Relaxed structures: OsCd2C6N6

One point defect at a time was put into OsCd2C6N6: N vacancy; Cd vacancy. The perfect cell has 30 atoms. Its lattice was held, and the atoms relaxed.

OsCd2C6N6 (P-31m), relaxed in r2SCAN:
{"group": "P-31m", "cell": {"a": 6.362, "c": 6.617}, "sites": [["C", "6k", 0, 0.2502, 0.3153], ["Cd", "2c", "1/3", "2/3", 0], ["N", "6k", 0, 0.3864, 0.1956], ["Os", "1b", 0, 0, 0.5]]}

OsCd2C6N6 (P-31m), relaxed in PBEsol:
{"group": "P-31m", "cell": {"a": 6.312, "c": 6.639}, "sites": [["C", "6k", 0, 0.2493, 0.315], ["Cd", "2c", "1/3", "2/3", 0], ["N", "6k", 0, 0.3857, 0.1931], ["Os", "1b", 0, 0, 0.5]]}

A neutral N vacancy in OsCd2C6N6 (P-31m), 30-atom cell, spin-polarized, relaxed in r2SCAN:
29
Lattice="6.3619 0 0 -3.181 5.5096 0 0 0 13.2347" pbc="T T T"
Cd 2.785 1.692 0.254
Cd -0.396 3.817 0.254
N 4.871 1.996 1.434
N 1.69 3.514 1.434
C 1.73 0 1.672
C -0.724 1.338 2.025
C 2.457 4.171 2.025
Os 0.419 0 3.02
C 1.224 1.381 4.276
C -1.957 4.128 4.276
C 5.157 0 4.53
N 1.57 2.083 5.15
N -1.611 3.426 5.15
N 4.334 0 5.362
Cd 3.288 1.813 6.629
Cd 0.107 3.696 6.629
N 2.34 0 7.927
N -1.188 2.116 7.867
N 1.993 3.394 7.867
C 5.532 1.371 8.71
C 2.351 4.138 8.71
C 1.507 0 8.761
Os 6.234 0 9.976
C 4.59 0 11.195
C 0.544 1.397 11.289
C 3.725 4.113 11.289
N 3.74 0 12.003
N 0.837 2.143 12.146
N 4.018 3.367 12.146

A neutral N vacancy in OsCd2C6N6 (P-31m), 30-atom cell, spin-polarized, relaxed in PBEsol:
29
Lattice="6.3124 0 0 -3.1562 5.4667 0 0 0 13.2779" pbc="T T T"
Cd 2.731 1.679 0.266
Cd -0.425 3.787 0.266
N 4.809 1.979 1.438
N 1.653 3.487 1.438
C 1.708 0 1.627
C -0.73 1.324 2.038
C 2.426 4.143 2.038
Os 0.436 0 3.005
C 1.314 1.34 4.242
C -1.842 4.127 4.242
C 5.201 0 4.555
N 1.756 1.996 5.114
N -1.4 3.471 5.114
N 4.402 0 5.419
Cd 3.249 1.749 6.701
Cd 0.093 3.717 6.701
N 5.092 2.099 7.886
N 1.936 3.368 7.886
N 2.303 0 7.981
C 5.457 1.357 8.74
C 2.301 4.11 8.74
C 1.46 0 8.816
Os 6.147 0 10.01
C 4.51 0 11.221
C 0.475 1.388 11.337
C 3.631 4.079 11.337
N 3.656 0 12.034
N 0.748 2.136 12.208
N 3.904 3.331 12.208

A neutral Cd vacancy in OsCd2C6N6 (P-31m), 30-atom cell, spin-polarized, relaxed in r2SCAN:
{"group": "P312", "cell": {"a": 6.362, "c": 13.235}, "sites": [["C", "6l", 0.0007, 0.253, 0.6554], ["C", "6l", 0.2597, 0.0118, 0.1632], ["Cd", "1d", "1/3", "2/3", 0.5], ["Cd", "1e", "2/3", "1/3", 0], ["Cd", "1f", "2/3", "1/3", 0.5], ["N", "6l", 0.3917, 0.0001, 0.597], ["N", "6l", 0.41, 0.0302, 0.1078], ["Os", "2g", 0, 0, 0.2544]]}

A neutral Cd vacancy in OsCd2C6N6 (P-31m), 30-atom cell, spin-polarized, relaxed in PBEsol:
{"group": "P312", "cell": {"a": 6.312, "c": 13.278}, "sites": [["C", "6l", 0.0008, 0.2524, 0.6549], ["C", "6l", 0.2604, 0.0149, 0.1638], ["Cd", "1d", "1/3", "2/3", 0.5], ["Cd", "1e", "2/3", "1/3", 0], ["Cd", "1f", "2/3", "1/3", 0.5], ["N", "6l", 0.3919, 0.0002, 0.5957], ["N", "6l", 0.4097, 0.0339, 0.1064], ["Os", "2g", 0, 0, 0.2553]]}
